Relaxed structures: GaAlNP

In GaAlNP, one N atom in 8 (next to 3 Al and 1 Ga) was replaced by C, O or Ge. All runs used one cell of 32 atoms, in which the atoms and the lattice relaxed.

GaAlNP (Pm), relaxed in PBEsol (VASP):
{"group": "Pm", "cell": {"a": 5.813, "b": 3.474, "c": 6.034, "beta": 90.18}, "sites": [["Al", "1a", 0.9496, 0, 0.6701], ["Al", "1b", 0.5432, 0.5, 0.8348], ["Ga", "1a", 0.5309, 0, 0.3297], ["Ga", "1b", 0.9633, 0.5, 0.1622], ["N", "1a", 0.6256, 0, 0.6774], ["N", "1b", 0.6242, 0.5, 0.1591], ["P", "1a", 0.1275, 0, 0.3381], ["P", "1b", 0.1356, 0.5, 0.8285]]}

C substituting for N (next to 3 Al and 1 Ga) in GaAlNP (Pm), 1 in 8, relaxed in PBEsol (VASP):
32
Lattice="-5.8838 0 -5.9727 5.8948 0 -5.9825 -5.8893 -6.9053 0.0049" pbc="T T T"
N -2.204 -1.753 -10.989
Ga -2.751 -3.463 -9.971
P 0.76 0 -9.97
Al -0.295 0 -7.964
Al -0.315 -3.468 -7.946
Al -6.205 -3.437 -7.942
N -2.196 -3.435 -7.917
N -2.182 0 -7.911
C 3.664 0 -7.939
Al -8.554 -5.177 -6.955
P -5.098 -5.165 -6.989
Al -2.699 -5.176 -6.973
P -5.035 -1.731 -7.005
Al -2.665 -1.728 -6.96
P 0.791 -1.74 -6.994
Al 3.19 -1.73 -6.978
N -8.094 -5.168 -5.023
Ga -6.133 -5.185 -4.984
N -2.209 -5.152 -5.011
Ga -0.244 -5.174 -5.027
Ga -6.134 -1.731 -5.022
N -2.205 -1.738 -5.028
Ga -0.244 -1.72 -4.989
P 0.769 -3.46 -3.958
P -5.12 -3.445 -3.953
Ga -2.756 -3.443 -3.993
P 0.805 0 -3.957
Ga 3.149 0 -4.021
Ga -2.746 0 -3.923
Al -0.294 0 -1.965
N -2.202 -3.47 -1.939
P -5.041 -5.175 -1.027

O substituting for N (next to 3 Al and 1 Ga) in GaAlNP (Pm), 1 in 8, relaxed in PBEsol (VASP):
32
Lattice="-5.7485 0 -6.2886 5.7228 0 -6.2625 -5.7357 -6.9772 -0.013" pbc="T T T"
N -2.196 -1.749 -11.493
Ga -2.716 -3.512 -10.57
P 0.729 0 -10.406
N -2.148 0 -8.387
Al -6.017 -3.465 -8.344
Al -0.282 -3.512 -8.331
Al -0.258 0 -8.342
N -2.148 -3.552 -8.214
O 3.682 0 -7.711
Al -8.347 -5.172 -7.453
P -4.95 -5.23 -7.357
Al -2.611 -1.805 -7.44
P -4.98 -1.748 -7.298
P 0.786 -1.747 -7.344
Al -2.6 -5.203 -7.145
Al 3.135 -1.774 -7.132
N -7.908 -5.221 -5.513
N -2.172 -1.756 -5.5
Ga -5.939 -5.239 -5.321
Ga -0.204 -1.738 -5.308
N -2.183 -5.228 -5.218
Ga -0.212 -5.229 -5.217
Ga -5.948 -1.748 -5.23
Ga -2.844 0 -4.968
Ga -2.704 -3.465 -4.295
Ga 2.994 0 -4.155
P -5.06 -3.51 -4.141
P 0.675 -3.467 -4.128
P 0.58 0 -4.087
Al -0.293 0 -1.961
N -2.135 -3.426 -1.938
P -4.967 -5.229 -1.023

Ge substituting for N (next to 3 Al and 1 Ga) in GaAlNP (Pm), 1 in 8, relaxed in PBEsol (VASP):
32
Lattice="-5.9276 0 -6.0692 5.9366 0 -6.0775 -5.9321 -7.0438 0.0042" pbc="T T T"
N -2.237 -1.925 -11.114
P 0.669 0 -10.213
Ga -2.791 -3.585 -10.086
Al -0.335 -3.572 -8.074
Al -6.267 -3.472 -8.07
N -2.152 0 -8.053
Al -0.242 0 -8.11
Ge 3.616 0 -8.053
N -2.214 -3.437 -8.039
Al -8.557 -5.309 -7.106
P -5.2 -5.231 -7.089
P -4.997 -1.846 -7.063
P 0.732 -1.813 -7.093
Al -2.625 -1.735 -7.11
Al -2.825 -4.96 -6.921
Al 3.107 -2.084 -6.925
N -8.148 -5.272 -5.174
N -2.216 -1.771 -5.178
Ga -0.284 -5.238 -5.12
Ga -6.216 -1.806 -5.116
Ga -6.185 -5.285 -5.041
N -2.242 -5.118 -5.041
Ga -0.253 -1.759 -5.045
Ga -2.845 0 -4.3
P 0.866 0 -4.091
Ga 3.206 0 -4.116
P -5.183 -3.508 -4.005
Ga -2.796 -3.459 -4.013
P 0.749 -3.536 -4.009
N -2.219 -3.607 -1.966
Al 0.048 0 -1.971
P -5.002 -5.197 -0.99
